Relaxed structures: LaH2

A uniaxial stress strained LaH2 along [001]. Positive strain is tensile. The atoms and the rest of the lattice relaxed, so that the only stress is the imposed one.

LaH2 (Fm-3m), relaxed in PBE+D3(BJ) (VASP):
{"group": "Fm-3m", "cell": {"a": 5.595}, "sites": [["H", "8c", 0.25, 0.25, 0.25], ["La", "4a", 0, 0, 0]]}

LaH2 (Fm-3m), relaxed in PBE (SIESTA):
{"group": "Fm-3m", "cell": {"a": 5.667}, "sites": [["H", "8c", 0.25, 0.25, 0.25], ["La", "4a", 0, 0, 0]]}

LaH2 (Fm-3m), -0.75% uniaxial strain along [001], relaxed in PBEsol (our DFT code):
{"group": "I4/mmm", "cell": {"a": 3.967, "c": 5.553}, "sites": [["H", "4d", 0, 0.5, 0.25], ["La", "2a", 0, 0, 0]]}

LaH2 (Fm-3m), -0.75% uniaxial strain along [001], relaxed in PBE (SIESTA):
{"group": "I4/mmm", "cell": {"a": 4.018, "c": 5.624}, "sites": [["H", "4d", 0, 0.5, 0.25], ["La", "2a", 0, 0, 0]]}

LaH2 (Fm-3m), +0.75% uniaxial strain along [001], relaxed in PBEsol (our DFT code):
{"group": "I4/mmm", "cell": {"a": 3.946, "c": 5.636}, "sites": [["H", "4d", 0, 0.5, 0.25], ["La", "2a", 0, 0, 0]]}

LaH2 (Fm-3m), +0.75% uniaxial strain along [001], relaxed in PBE (SIESTA):
{"group": "I4/mmm", "cell": {"a": 3.997, "c": 5.709}, "sites": [["H", "4d", 0, 0.5, 0.25], ["La", "2a", 0, 0, 0]]}

LaH2 (Fm-3m), +1.5% uniaxial strain along [001], relaxed in PBEsol (our DFT code):
{"group": "I4/mmm", "cell": {"a": 3.935, "c": 5.678}, "sites": [["H", "4d", 0, 0.5, 0.25], ["La", "2a", 0, 0, 0]]}

LaH2 (Fm-3m), +1.5% uniaxial strain along [001], relaxed in PBE+D3(BJ) (VASP):
{"group": "I4/mmm", "cell": {"a": 3.935, "c": 5.679}, "sites": [["H", "4d", 0, 0.5, 0.25], ["La", "2a", 0, 0, 0]]}

LaH2 (Fm-3m), +1.5% uniaxial strain along [001], relaxed in r2SCAN (VASP):
{"group": "I4/mmm", "cell": {"a": 3.981, "c": 5.744}, "sites": [["H", "4d", 0, 0.5, 0.25], ["La", "2a", 0, 0, 0]]}

LaH2 (Fm-3m), +1.5% uniaxial strain along [001], relaxed in PBE (SIESTA):
{"group": "I4/mmm", "cell": {"a": 3.986, "c": 5.752}, "sites": [["H", "4d", 0, 0.5, 0.25], ["La", "2a", 0, 0, 0]]}

LaH2 (Fm-3m), +1.5% uniaxial strain along [001], other dimensions held, relaxed in PBEsol (our DFT code):
{"group": "I4/mmm", "cell": {"a": 3.956, "c": 5.678}, "sites": [["H", "4d", 0, 0.5, 0.25], ["La", "2a", 0, 0, 0]]}

LaH2 (Fm-3m), +1.5% uniaxial strain along [001], other dimensions held, relaxed in PBE (SIESTA):
{"group": "I4/mmm", "cell": {"a": 4.007, "c": 5.752}, "sites": [["H", "4d", 0, 0.5, 0.25], ["La", "2a", 0, 0, 0]]}
